Computed properties of YPdAlO4 (I4mm)

This crystal was built from LaPdInO4 (I4mm; itself made from La2CuO4 by substitution) by replacing La by Y, then replacing In by Al.

How was it computed?
PBE: plane-wave DFT (VASP), gave the structure
MACE-MPA-0: machine-learned potential, relaxed for itself

Computing times, on virtual CPUs of a shared server
Method | k-points | One run
PBE (VASP) | 10×10×10 | 2.3 min on 1 CPU
MACE-MPA-0 | n/a | under 1 s on 1 CPU
One run is the wall time to compute the 7-atom cell from scratch, at fixed geometry with those k-points, plus any analysis of its bands, orbitals and charges, which differs between methods.

A machine-learned potential finds that this structure, once disturbed, distorts and gains at least 307 meV per atom. The density of states is a broadened average over interpolated bands, and can be 20% or more from the value at the Fermi level itself. The orbitals' densities at the program's own Fermi level add up to more than the PBE density of states. Two such values in three are over 10% too low, and some by half.

Where are the atoms?
data_YPdAlO4
_symmetry_space_group_name_H-M 'I4mm'
_symmetry_Int_Tables_number 107
_cell_length_a 3.857
_cell_length_b 3.857
_cell_length_c 12.03
_cell_angle_alpha 90
_cell_angle_beta 90
_cell_angle_gamma 90
loop_
_atom_site_label
_atom_site_fract_x
_atom_site_fract_y
_atom_site_fract_z
O1 0 0.5 0.0148
O2 0 0.5 0.2577
Pd1 0 0 0.0404
Al1 0 0 0.2762
Y1 0 0 0.6384

What does the calculation predict?
Method | Formation energy (eV/atom) | Volume per atom (Å³) | Density of states at E_F (states/eV per atom)
PBE | −2.018 | 12.79 | 0.12
MACE-MPA-0 | −2.094 | 14.21 | n/a

It has no band gap in PBE, and the states at the Fermi level are mainly Pd d and O p.

What is known of its stability?
At 0 K, MACE-MPA-0 finds almost no stiffness against one strain.